HfTa5Mo6 (Immm)

The starting structure is a calculated one from the Alexandria database (agm006134017).

Our DFT code relaxed the cell in r2SCAN, with our DFT code's soft PAW datasets, plane waves to 500 eV, Gaussian smearing of 0.1 eV. That geometry also served for the hybrid HSE06 (our DFT code). A copy was also relaxed with PBEsol (our DFT code) and the machine-learned potential PET-MAD-S 1.6.

Computing times, on virtual CPUs of a shared AMD EPYC server
Method | k-points | One run
r2SCAN (our DFT code) | 8×8×8 | 91 s on 2 CPUs
r2SCAN (VASP) | 8×8×8 | not given
PBEsol (our DFT code) | 8×8×8 | 94 s on 1 CPU
r2SCAN+SOC (our DFT code) | 8×8×8 | 89 s on 6 CPUs
HSE06 (our DFT code) | 8×8×8 | 74 s on 16 CPUs
HSEsol (our DFT code) | 8×8×8 | 73 s on 16 CPUs
PET-MAD-S 1.6 | n/a | under 1 s on 1 CPU
One run is the wall time to compute the 12-atom cell from scratch, at fixed geometry with those k-points, plus any analysis of its bands, orbitals and charges, which differs between methods.

HSE06 tends to make a metal's bands too wide and its moments too large, so a GGA is often nearer to measurement. The density of states is a broadened average over interpolated bands, and can be 20% or more from the value at the Fermi level itself.

Orthorhombic, Immm (No. 71), with a = 4.565 Å, b = 6.461 Å, c = 13.714 Å
Mo 4h (0, 0.245, 1/2), 8l (0, 0.253, 0.1686)
Hf 2a (0, 0, 0)
Ta 2d (0, 1/2, 0), 4i (0, 0, 0.3331), 4j (1/2, 0, 0.1667)

At 0 K, PBEsol finds no imaginary vibration at the zone centre.

Formation energy (eV/atom): r2SCAN gives −0.148, PBEsol gives −0.151, PET-MAD-S 1.6 gives −0.182
Volume per atom (Å³): r2SCAN gives 16.85, PBEsol gives 16.51, PET-MAD-S 1.6 gives 17.02
Bulk modulus (GPa): PBEsol gives 233, PET-MAD-S 1.6 gives 178
Density of states within 0.4 eV of E_F (states/eV per atom): r2SCAN gives 0.89, HSE06 gives 0.78, PBEsol gives 0.88
Shear modulus (GPa): PBEsol gives 70, PET-MAD-S 1.6 gives 68
Debye temperature from elasticity (K): PBEsol gives 296, PET-MAD-S 1.6 gives 292
Highest phonon at Γ (cm⁻¹): PBEsol gives 233, PET-MAD-S 1.6 gives 223

It has no band gap in r2SCAN, and the states at the Fermi level are mainly Mo d and Ta d. It has none in HSE06 or HSEsol either.